Relaxed structures: Na2Ba2UO2S4

A uniaxial stress strained Na2Ba2UO2S4 along [001]. Positive strain is tensile. The atoms and the rest of the lattice relaxed, so that the only stress is the imposed one.

Na2Ba2UO2S4 (P-1), relaxed in HSE06:
{"group": "P-1", "cell": {"a": 6.367, "b": 6.794, "c": 6.82, "alpha": 81.18, "beta": 66.98, "gamma": 72.09}, "sites": [["Ba", "2i", 0.4172, 0.8063, 0.3326], ["Na", "2i", 0.1276, 0.408, 0.2108], ["O", "2i", 0.2356, 0.0756, 0.0399], ["S", "2i", 0.1019, 0.1958, 0.618], ["S", "2i", 0.3136, 0.6531, 0.8181], ["U", "1a", 0, 0, 0]]}

Na2Ba2UO2S4 (P-1), relaxed in r2SCAN+D3(BJ):
{"group": "P-1", "cell": {"a": 6.347, "b": 6.686, "c": 6.748, "alpha": 81.24, "beta": 67.24, "gamma": 73.03}, "sites": [["Ba", "2i", 0.4186, 0.8095, 0.3248], ["Na", "2i", 0.1344, 0.4071, 0.2098], ["O", "2i", 0.235, 0.0879, 0.0459], ["S", "2i", 0.1015, 0.2005, 0.6165], ["S", "2i", 0.3236, 0.6585, 0.82], ["U", "1a", 0, 0, 0]]}

Na2Ba2UO2S4 (P-1), +1.2% uniaxial strain along [001], relaxed in HSE06:
{"group": "P-1", "cell": {"a": 6.358, "b": 6.78, "c": 6.911, "alpha": 80.85, "beta": 66.59, "gamma": 71.78}, "sites": [["Ba", "2i", 0.4159, 0.8077, 0.3351], ["Na", "2i", 0.1321, 0.4073, 0.2092], ["O", "2i", 0.237, 0.0748, 0.0372], ["S", "2i", 0.1003, 0.1964, 0.6202], ["S", "2i", 0.3146, 0.6525, 0.8163], ["U", "1a", 0, 0, 0]]}

Na2Ba2UO2S4 (P-1), +1.2% uniaxial strain along [001], relaxed in PBEsol:
{"group": "P-1", "cell": {"a": 6.318, "b": 6.673, "c": 6.82, "alpha": 80.73, "beta": 66.57, "gamma": 72.0}, "sites": [["Ba", "2i", 0.4182, 0.8123, 0.3269], ["Na", "2i", 0.1397, 0.406, 0.2087], ["O", "2i", 0.2398, 0.0847, 0.0417], ["S", "2i", 0.0998, 0.1973, 0.6198], ["S", "2i", 0.3258, 0.6575, 0.8142], ["U", "1a", 0, 0, 0]]}

Na2Ba2UO2S4 (P-1), +1.2% uniaxial strain along [001], relaxed in r2SCAN:
{"group": "P-1", "cell": {"a": 6.386, "b": 6.723, "c": 6.879, "alpha": 80.86, "beta": 66.76, "gamma": 72.5}, "sites": [["Ba", "2i", 0.4175, 0.8115, 0.3269], ["Na", "2i", 0.1342, 0.4054, 0.2092], ["O", "2i", 0.236, 0.0845, 0.0424], ["S", "2i", 0.0998, 0.1997, 0.6197], ["S", "2i", 0.321, 0.6573, 0.8178], ["U", "1a", 0, 0, 0]]}

Na2Ba2UO2S4 (P-1), +2.4% uniaxial strain along [001], relaxed in HSE06:
{"group": "P-1", "cell": {"a": 6.349, "b": 6.767, "c": 6.993, "alpha": 80.6, "beta": 66.26, "gamma": 71.54}, "sites": [["Ba", "2i", 0.4149, 0.8089, 0.3373], ["Na", "2i", 0.1368, 0.4068, 0.2074], ["O", "2i", 0.2381, 0.0743, 0.0348], ["S", "2i", 0.0987, 0.1968, 0.6223], ["S", "2i", 0.316, 0.652, 0.8147], ["U", "1a", 0, 0, 0]]}

Na2Ba2UO2S4 (P-1), +2.4% uniaxial strain along [001], relaxed in PBEsol:
{"group": "P-1", "cell": {"a": 6.314, "b": 6.653, "c": 6.901, "alpha": 80.4, "beta": 66.2, "gamma": 71.77}, "sites": [["Ba", "2i", 0.4168, 0.8139, 0.3288], ["Na", "2i", 0.1436, 0.405, 0.2073], ["O", "2i", 0.2405, 0.0843, 0.0396], ["S", "2i", 0.0986, 0.198, 0.6217], ["S", "2i", 0.327, 0.6572, 0.8125], ["U", "1a", 0, 0, 0]]}

Na2Ba2UO2S4 (P-1), +2.4% uniaxial strain along [001], relaxed in r2SCAN:
{"group": "P-1", "cell": {"a": 6.379, "b": 6.704, "c": 6.961, "alpha": 80.57, "beta": 66.42, "gamma": 72.27}, "sites": [["Ba", "2i", 0.4163, 0.8132, 0.3289], ["Na", "2i", 0.1389, 0.4045, 0.2077], ["O", "2i", 0.2367, 0.0844, 0.0404], ["S", "2i", 0.0983, 0.2005, 0.6218], ["S", "2i", 0.3228, 0.6571, 0.8161], ["U", "1a", 0, 0, 0]]}

Na2Ba2UO2S4 (P-1), +3.6% uniaxial strain along [001], relaxed in HSE06:
{"group": "P-1", "cell": {"a": 6.339, "b": 6.753, "c": 7.075, "alpha": 80.4, "beta": 65.94, "gamma": 71.34}, "sites": [["Ba", "2i", 0.414, 0.81, 0.3396], ["Na", "2i", 0.1424, 0.4066, 0.2053], ["O", "2i", 0.2389, 0.0746, 0.0324], ["S", "2i", 0.097, 0.1972, 0.6247], ["S", "2i", 0.3182, 0.6518, 0.8131], ["U", "1a", 0, 0, 0]]}

Na2Ba2UO2S4 (P-1), +3.6% uniaxial strain along [001], relaxed in PBEsol:
{"group": "P-1", "cell": {"a": 6.31, "b": 6.633, "c": 6.981, "alpha": 80.11, "beta": 65.84, "gamma": 71.58}, "sites": [["Ba", "2i", 0.4156, 0.8153, 0.3306], ["Na", "2i", 0.1473, 0.4043, 0.2057], ["O", "2i", 0.2413, 0.0842, 0.0376], ["S", "2i", 0.0974, 0.1987, 0.6236], ["S", "2i", 0.3284, 0.657, 0.811], ["U", "1a", 0, 0, 0]]}

Na2Ba2UO2S4 (P-1), +3.6% uniaxial strain along [001], relaxed in r2SCAN:
{"group": "P-1", "cell": {"a": 6.371, "b": 6.684, "c": 7.043, "alpha": 80.32, "beta": 66.09, "gamma": 72.07}, "sites": [["Ba", "2i", 0.4153, 0.8148, 0.3307], ["Na", "2i", 0.144, 0.4039, 0.2059], ["O", "2i", 0.2372, 0.0846, 0.0386], ["S", "2i", 0.0968, 0.2012, 0.624], ["S", "2i", 0.3251, 0.6571, 0.8144], ["U", "1a", 0, 0, 0]]}

Na2Ba2UO2S4 (P-1), +3.6% uniaxial strain along [001], relaxed in r2SCAN+D3(BJ):
{"group": "P-1", "cell": {"a": 6.332, "b": 6.623, "c": 6.987, "alpha": 80.26, "beta": 66.19, "gamma": 72.37}, "sites": [["Ba", "2i", 0.4149, 0.8147, 0.3306], ["Na", "2i", 0.1474, 0.4041, 0.2057], ["O", "2i", 0.2369, 0.0875, 0.0403], ["S", "2i", 0.0973, 0.2032, 0.6223], ["S", "2i", 0.3284, 0.658, 0.815], ["U", "1a", 0, 0, 0]]}

Na2Ba2UO2S4 (P-1), +3.6% uniaxial strain along [001], other dimensions held, relaxed in HSE06:
{"group": "P-1", "cell": {"a": 6.395, "b": 6.801, "c": 7.075, "alpha": 80.91, "beta": 66.26, "gamma": 71.88}, "sites": [["Ba", "2i", 0.414, 0.8092, 0.3383], ["Na", "2i", 0.1293, 0.4088, 0.2071], ["O", "2i", 0.2388, 0.072, 0.0323], ["S", "2i", 0.0988, 0.1945, 0.6248], ["S", "2i", 0.3102, 0.6518, 0.8137], ["U", "1a", 0, 0, 0]]}

Na2Ba2UO2S4 (P-1), +3.6% uniaxial strain along [001], other dimensions held, relaxed in PBEsol:
{"group": "P-1", "cell": {"a": 6.357, "b": 6.698, "c": 6.981, "alpha": 80.78, "beta": 66.21, "gamma": 72.11}, "sites": [["Ba", "2i", 0.4163, 0.8145, 0.3288], ["Na", "2i", 0.1366, 0.4052, 0.2078], ["O", "2i", 0.2416, 0.0817, 0.0374], ["S", "2i", 0.0986, 0.1955, 0.6244], ["S", "2i", 0.3209, 0.6571, 0.8117], ["U", "1a", 0, 0, 0]]}

Na2Ba2UO2S4 (P-1), +3.6% uniaxial strain along [001], other dimensions held, relaxed in r2SCAN:
{"group": "P-1", "cell": {"a": 6.424, "b": 6.746, "c": 7.043, "alpha": 80.92, "beta": 66.41, "gamma": 72.57}, "sites": [["Ba", "2i", 0.4158, 0.8138, 0.3286], ["Na", "2i", 0.1306, 0.405, 0.2081], ["O", "2i", 0.2376, 0.0817, 0.0384], ["S", "2i", 0.0986, 0.198, 0.6243], ["S", "2i", 0.3164, 0.6567, 0.8154], ["U", "1a", 0, 0, 0]]}
